Computed properties of Pb5ZnSeTe5 (P3m1)

The starting structure is that of PbTe (Fm-3m), with 1/6 of the Te replaced by Se and 1/6 of the Pb replaced by Zn in one ordered arrangement.

Structure relaxed by HSE06 in the program VASP. Relaxed separately: r2SCAN (VASP) and the machine-learned potential PET-OMAD-S.

Computing times, on virtual CPUs of a shared Intel Xeon server
Method | k-points | One run
HSE06 (VASP) | 4×4×1 | not given
r2SCAN (VASP) | 7×7×1 | not given
TASK (GPAW) | 7×7×1 | 9.9 min on 2 CPUs
LAK (VASP) | 7×7×1 | not given
TPSSh (VASP) | 4×4×1 | not given
PET-OMAD-S | n/a | under 1 s on 1 CPU
One run is the wall time to compute the 12-atom cell from scratch, at fixed geometry with those k-points, plus any analysis of its bands, orbitals and charges, which differs between methods. Semilocal runs correct the energies, forces and stresses of HSE06 (VASP) for a coarse k-mesh, and a single run's time leaves them out.

A machine-learned potential finds that this structure, once disturbed, distorts and gains at least 52 meV per atom. Spin-orbit coupling is left out of the properties listed below, though the crystal holds Pb and Te. The HSE06 k-mesh is coarse, which can put its gap about 0.05 eV off.

The crystal is trigonal (P3m1). Its primitive cell in extended XYZ format, in Å:
12
Lattice="4.4632 0 0 -2.2316 3.8652 0 0 0 22.7206" pbc="T T T"
Zn 0 0 16.834
Se 2.232 1.288 18.802
Te 0 0 22.537
Te 0 2.577 3.803
Te 2.232 1.288 7.786
Te 0 0 11.774
Te 0 2.577 15.861
Pb 2.232 1.288 1.528
Pb 0 0 5.516
Pb 0 2.577 9.501
Pb 2.232 1.288 13.486
Pb 0 2.577 20.256

Band gap (eV): HSE06 gives 1.05, r2SCAN gives 0.83
Formation energy (eV/atom): HSE06 gives −0.435, r2SCAN gives −0.465, PET-OMAD-S gives −0.339
Volume per atom (Å³): HSE06 gives 32.66, r2SCAN gives 32.95, PET-OMAD-S gives 30.67
Harmonic-mean electron mass (m_e): HSE06 gives 0.177, r2SCAN gives 0.190

In HSE06 the gap is indirect. PBEsol in the program VASP disagrees on the band gap, giving 0.29 eV.

At 0 K, PET-OMAD-S finds a vibration that is very soft or unstable.